FePtAgCu (I-4m2)

This crystal was derived from FePtPdCu (I-4m2) by replacing Pd by Ag.

We optimised the atoms and lattice with plane-wave PBEsol in VASP, keeping the symmetry. For comparison we relaxed it with the machine-learned potential MACE-MPA-0.

Computing times, on virtual CPUs of a shared Intel Xeon server
Method | k-points | One run
PBEsol (VASP) | 13×13×13 | not given
MACE-MPA-0 | n/a | under 1 s on 1 CPU
PBEsol+DMFT (w2dynamics) | 16×16×16 | 6.4 min on 8 CPUs
One run is the wall time to compute the 4-atom cell from scratch, at fixed geometry with those k-points, plus any analysis of its bands, orbitals and charges, which differs between methods. DMFT's k-points and times are for primitive cells, which can have fewer atoms, and one run covers its bands and all the iterations of its loop.

In a related crystal, the magnetocrystalline anisotropy (positive for an easy axis) still moved with levels on about a quarter more k-points along each axis than its usual fine mesh. The anisotropy is the energy with the spins across an axis, as a mean over such directions, less that with them along it. Here that axis is the crystal's main axis of symmetry. It is the spin-orbit part alone, with no dipolar or shape energy, for a perfectly ordered crystal at 0 K, from the magnetic force theorem on a finer k-mesh than the one listed (in the first method, 22×22×22). In tests on 17 metals, PBEsol gave the measured sign for 16, but came within a factor of two for only 10. Bulk FePtAgCu was computed with parallel spins. At its relaxed geometry under PBEsol, the lower of two antiparallel starts ends about 50 meV per magnetic atom higher, and no other order was tried.

The crystal is tetragonal (I-4m2). Its primitive cell in extended XYZ format, in Å:
4
Lattice="-1.96 1.96 3.5734 1.96 -1.96 3.5734 1.96 1.96 -3.5734" pbc="T T T"
Fe 0 0 0
Cu 0 0 3.573
Ag 1.96 0 1.787
Pt 0 1.96 1.787

At 0 K, MACE-MPA-0 finds no imaginary vibration in a supercell of 32 atoms. In PBEsol it is unstable against its elements.

Property | Method and value
Formation energy (eV/atom) | PBEsol gives 0.063, MACE-MPA-0 gives 0.036
Spin moment per atom (μB) | PBEsol gives 0.84
Volume per atom (Å³) | PBEsol gives 13.73, MACE-MPA-0 gives 14.42
Magnetocrystalline anisotropy (positive for an easy axis), in meV/atom | PBEsol gives −0.065

It has no band gap in PBEsol, and the states at the Fermi level are mainly Fe d. VdW-DF2 in the program VASP disagrees on the volume per atom, giving 15.93 Å³. Dynamical mean-field theory (PBEsol+DMFT in w2dynamics; U = 6.6 eV and J = 0.82 eV on Fe d) describes the paramagnet at 600 K. Such results depend on U and J. The paramagnet is a metal whose carriers scatter strongly off the large moments of Fe, so no mass enhancement is given. It has unscreened d moments of up to 2.7 μB.